Relaxed structures: W3Mo5

The amount of Nb in W3Mo5 was varied, by putting it in place of one W atom (next to 6 Mo and 2 W) in cells of 32 and 16 atoms. In each cell the atoms and the lattice relaxed.

W3Mo5 (Pmmm), relaxed in r2SCAN (GPAW):
{"group": "Pmmm", "cell": {"a": 3.159, "b": 4.472, "c": 8.947}, "sites": [["Mo", "1a", 0, 0, 0], ["Mo", "1c", 0, 0, 0.5], ["Mo", "1f", 0.5, 0.5, 0], ["Mo", "2s", 0.5, 0, 0.2498], ["W", "1h", 0.5, 0.5, 0.5], ["W", "2r", 0, 0.5, 0.2498]]}

Nb substituting for W (next to 6 Mo and 2 W) in W3Mo5 (Pmmm), 8.33% Nb, relaxed in PBE (VASP):
{"group": "Fmm2", "cell": {"a": 8.981, "b": 12.711, "c": 17.934}, "sites": [["Mo", "8b", 0.25, 0.25, 0.25], ["Mo", "8b", 0.25, 0.25, 0.4999], ["Mo", "8c", 0, 0.1247, 0.7503], ["Mo", "8c", 0, 0.1259, 0.2506], ["Mo", "8d", 0.2492, 0, 0.7504], ["Mo", "8d", 0.2496, 0, 0.4997], ["Mo", "16e", 0.2487, 0.1254, 0.6251], ["Mo", "16e", 0.25, 0.125, 0.8748], ["Nb", "4a", 0, 0, 0.1257], ["W", "4a", 0, 0, 0.3746], ["W", "4a", 0, 0, 0.6252], ["W", "4a", 0, 0, 0.875], ["W", "8c", 0, 0.1247, 0.4997], ["W", "8c", 0, 0.1259, 0.9994], ["W", "8c", 0, 0.2491, 0.6251], ["W", "8c", 0, 0.25, 0.3747]]}

Nb substituting for W (next to 6 Mo and 2 W) in W3Mo5 (Pmmm), 16.7% Nb, relaxed in PBE (VASP):
16
Lattice="-3.1767 4.4837 0 -3.1767 -4.4837 0 -3.1767 0 9.0027" pbc="T T T"
Mo -3.177 -4.48 0.008
Mo -4.758 -2.242 0.016
Mo -1.595 -2.242 0.016
Mo -3.177 -0.003 0.008
W -3.177 -2.242 2.242
Mo -4.765 0 2.247
Mo -1.588 0 2.247
W -3.177 2.242 2.25
W -4.771 -2.242 4.485
Mo -6.353 0 4.493
Mo -3.177 0 4.493
W -4.759 2.242 4.485
W -6.353 -2.242 6.753
Mo -7.942 0 6.756
Mo -4.765 0 6.756
Nb -6.353 2.242 6.763

Nb substituting for W (next to 6 Mo and 2 W) in W3Mo5 (Pmmm), 16.7% Nb, relaxed in r2SCAN (GPAW):
16
Lattice="-3.1673 4.4707 0 -3.1673 -4.4707 0 -3.1673 0 8.9758" pbc="T T T"
Mo -3.167 -4.467 0.008
Mo -4.744 -2.235 0.017
Mo -1.591 -2.235 0.017
Mo -3.167 -0.004 0.008
W -3.167 -2.235 2.236
Mo -4.751 0 2.241
Mo -1.584 0 2.241
W -3.167 2.235 2.246
W -4.758 -2.235 4.47
Mo -6.335 0 4.479
Mo -3.167 0 4.479
W -4.744 2.235 4.47
W -6.335 -2.235 6.731
Mo -7.918 0 6.734
Mo -4.751 0 6.734
Nb -6.334 2.235 6.742
